Relaxed structures: Nb5Si3

Hydrostatic pressure was applied to Nb5Si3. The atoms and the lattice relaxed at each pressure.

Nb5Si3 (P63/mcm), at 2 GPa, relaxed in PBE (VASP):
{"group": "P6_3/mcm", "cell": {"a": 7.539, "c": 5.253}, "sites": [["Nb", "4d", "1/3", "2/3", 0], ["Nb", "6g", 0, 0.2498, 0.25], ["Si", "6g", 0, 0.3932, 0.75]]}

Nb5Si3 (P63/mcm), at 4 GPa, relaxed in PBE (VASP):
{"group": "P6_3/mcm", "cell": {"a": 7.515, "c": 5.234}, "sites": [["Nb", "4d", "1/3", "2/3", 0], ["Nb", "6g", 0, 0.2493, 0.25], ["Si", "6g", 0, 0.3935, 0.75]]}

Nb5Si3 (P63/mcm), at 6 GPa, relaxed in PBE (VASP):
{"group": "P6_3/mcm", "cell": {"a": 7.492, "c": 5.216}, "sites": [["Nb", "4d", "1/3", "2/3", 0], ["Nb", "6g", 0, 0.2488, 0.25], ["Si", "6g", 0, 0.3937, 0.75]]}

Nb5Si3 (P63/mcm), at 8 GPa, relaxed in PBE (VASP):
{"group": "P6_3/mcm", "cell": {"a": 7.469, "c": 5.198}, "sites": [["Nb", "4d", "1/3", "2/3", 0], ["Nb", "6g", 0, 0.2483, 0.25], ["Si", "6g", 0, 0.394, 0.75]]}
